Relaxed structures: LiInSe2

Films of LiInSe2 with (110) faces were cut to different thicknesses. Each has the bulk's composition, and bare surfaces. The in-plane lattice was held at the bulk's, and all atoms relaxed.

LiInSe2 (I-42d), relaxed in PBEsol (VASP):
{"group": "I-42d", "cell": {"a": 5.95, "c": 11.681}, "sites": [["In", "4b", 0, 0, 0.5], ["Li", "4a", 0, 0, 0], ["Se", "8d", 0.2407, 0.25, 0.125]]}

The (110) surface of LiInSe2 (I-42d), 4.2 Å film, relaxed in PBEsol (VASP):
8
Lattice="7.1982 -0.0005 0 -2.2796 6.8277 0 0 0 15.1822" pbc="T T F"
Se 4.828 4.004 6.34
Se 1.661 1.496 6.468
Li 2.569 3.726 7.463
In -0.451 2.722 7.591
In -1.591 6.136 7.591
Li 3.709 0.312 7.719
Se 0.521 4.91 8.714
Se 5.968 0.59 8.842

The (110) surface of LiInSe2 (I-42d), 6.3 Å film, relaxed in PBEsol (VASP):
12
Lattice="7.1982 -0.0005 0 -2.2796 6.8277 0 0 0 17.2859" pbc="T T F"
Se 2.528 0.969 6.382
Se 4.883 4.33 6.458
Li 2.48 3.425 6.705
In -1.881 6.787 7.05
Li 3.368 0.167 8.643
In 5.986 3.466 8.643
Se 1.195 4.441 8.628
Se 5.823 0.874 8.658
In 2.624 3.048 10.236
Li 4.914 6.804 10.581
Se 4.817 4.238 10.828
Se 2.341 0.709 10.904

The (110) surface of LiInSe2 (I-42d), 8.4 Å film, relaxed in PBEsol (VASP):
16
Lattice="7.1982 -0.0005 0 -2.2796 6.8277 0 0 0 19.3896" pbc="T T F"
Se 2.43 0.883 6.224
Se 4.839 4.267 6.48
Li 2.497 3.272 6.833
In -1.903 6.713 7.113
Li 3.508 0.12 8.356
In 5.962 3.425 8.644
Se 1.177 4.384 8.632
Se 5.903 0.831 8.823
Se 2.304 0.831 10.566
In 2.363 3.425 10.746
Se 4.776 4.384 10.758
Li 7.107 0.12 11.033
In 1.697 6.713 12.276
Li 6.096 3.272 12.557
Se 1.24 4.267 12.91
Se 6.03 0.883 13.166
